Cubic WMo2Al from first principles

This crystal was derived from WRu2Al (Fm-3m; itself made from NbRu2Al by substitution) by replacing Ru by Mo.

Method
We optimised the atoms and lattice with plane-wave r2SCAN in VASP, keeping the symmetry. For comparison we relaxed it with PBEsol (VASP), the machine-learned potential PET-OMat-S and LAK (VASP).

Computing times, on virtual CPUs of a shared Intel Xeon server
Method | k-points | One run
r2SCAN (VASP) | 11×11×11 | 81 s on 1 CPU
PBEsol (VASP) | 11×11×11 | 25 s on 1 CPU
LAK (VASP) | 11×11×11 | 1.7 min on 1 CPU
PET-OMat-S | n/a | under 1 s on 1 CPU
One run is the wall time to compute the 4-atom cell from scratch, at fixed geometry with those k-points, plus any analysis of its bands, orbitals and charges, which differs between methods.

The Fermi velocity is from interpolated bands, which at times puts it 10 to 20% too low. The density of states is a broadened average over interpolated bands, and can be 20% or more from the value at the Fermi level itself.

Structure
The crystal is cubic (Fm-3m). Its primitive cell in POSCAR format:
WMo2Al
1.0
0 3.1372 3.1372
3.1372 0 3.1372
3.1372 3.1372 0
Al Mo W
1 2 1
Direct
0 0 0
0.25 0.25 0.25
0.75 0.75 0.75
0.5 0.5 0.5

Stability
At 0 K, r2SCAN finds no imaginary vibration at the zone centre.

Properties
Property | Method and value
Formation energy (eV/atom) | r2SCAN gives −0.011, PBEsol gives 0.005, PET-OMat-S gives 0.002, LAK gives −0.026
Volume per atom (Å³) | r2SCAN gives 15.44, PBEsol gives 15.18, PET-OMat-S gives 15.61, LAK gives 15.98
Bulk modulus (GPa) | PBEsol gives 242, PET-OMat-S gives 221
Density of states at E_F (states/eV per atom) | r2SCAN gives 0.81, PBEsol gives 0.84, LAK gives 0.82
Shear modulus (GPa) | PBEsol gives 75, PET-OMat-S gives 67
Debye temperature from elasticity (K) | PBEsol gives 353, PET-OMat-S gives 336
Highest phonon at Γ (cm⁻¹) | r2SCAN gives 326, PBEsol gives 325, PET-OMat-S gives 316
Mean Fermi velocity (10⁵ m/s) | r2SCAN gives 4.4, PBEsol gives 4.5, LAK gives 4.1

It has no band gap in r2SCAN, and the states at the Fermi level are mainly Mo d.